Tetragonal ZrMoSi from first principles

This crystal was built from ZrMoSi (Pnma) by relaxing it anew from a structure of space group Immm.

Method
Our DFT code relaxed the cell in r2SCAN, with our DFT code's soft PAW datasets, plane waves to 500 eV, Gaussian smearing of 0.1 eV. That geometry also served for the hybrid HSE06 (our DFT code). A copy was also relaxed with PBEsol (our DFT code) and the machine-learned potential PET-OMat-S.

Computing times, on virtual CPUs of a shared AMD EPYC server
Method | k-points | One run
r2SCAN (our DFT code) | 9×9×9 | 43 s on 1 CPU
r2SCAN (GPAW) | 9×9×9 | not given
PBEsol (our DFT code) | 9×9×9 | 31 s on 1 CPU
r2SCAN+rVV10 (our DFT code) | 9×9×9 | 31 s on 1 CPU
HSE06 (our DFT code) | 9×9×9 | 94 s on 8 CPUs
PET-OMat-S | n/a | under 1 s on 1 CPU
PBEsol+DMFT (w2dynamics) | 10×10×10 | not given
One run is the wall time to compute the 6-atom cell from scratch, at fixed geometry with those k-points, plus any analysis of its bands, orbitals and charges, which differs between methods. DMFT's k-points and times are for primitive cells, which can have fewer atoms, and one run covers its bands and all the iterations of its loop.

The cell relaxed into a higher symmetry, space group 139. HSE06 tends to make a metal's bands too wide and its moments too large, so a GGA is often nearer to measurement. The density of states is a broadened average over interpolated bands, and can be 20% or more from the value at the Fermi level itself.

Structure
data_ZrMoSi
_symmetry_space_group_name_H-M 'I4/mmm'
_symmetry_Int_Tables_number 139
_cell_length_a 3.784
_cell_length_b 3.784
_cell_length_c 14.382
_cell_angle_alpha 90
_cell_angle_beta 90
_cell_angle_gamma 90
loop_
_atom_site_label
_atom_site_fract_x
_atom_site_fract_y
_atom_site_fract_z
Si1 0 0 0.3693
Zr1 0 0 0.1742
Mo1 0 0.5 0

Stability
At 0 K, PBEsol finds no imaginary vibration at the zone centre. In r2SCAN another structure, of space group Pnma, lies 83 meV/atom lower.

Properties
Property | r2SCAN | HSE06 | PBEsol | PET-OMat-S
Formation energy (eV/atom) | −0.683 | n/a | −0.696 | −0.654
Volume per atom (Å³) | 17.16 | n/a | 16.79 | 17.25
Bulk modulus (GPa) | n/a | n/a | 178 | 172
Density of states at E_F (states/eV per atom) | 0.49 | 0.38 | 0.56 | n/a
Shear modulus (GPa) | n/a | n/a | 50 | 70
Highest phonon at Γ (cm⁻¹) | n/a | n/a | 361 | 356

It has no band gap in r2SCAN, and the states at the Fermi level are mainly Mo d and Zr d. It has none in HSE06 either. Dynamical mean-field theory (PBEsol+DMFT in w2dynamics; U = 3.2 eV and J = 0.53 eV on Mo d) describes the paramagnet at 600 K. Such results depend on U and J. The paramagnet is a Fermi liquid. It has a mass enhancement of 1.1 and no large unscreened d moment.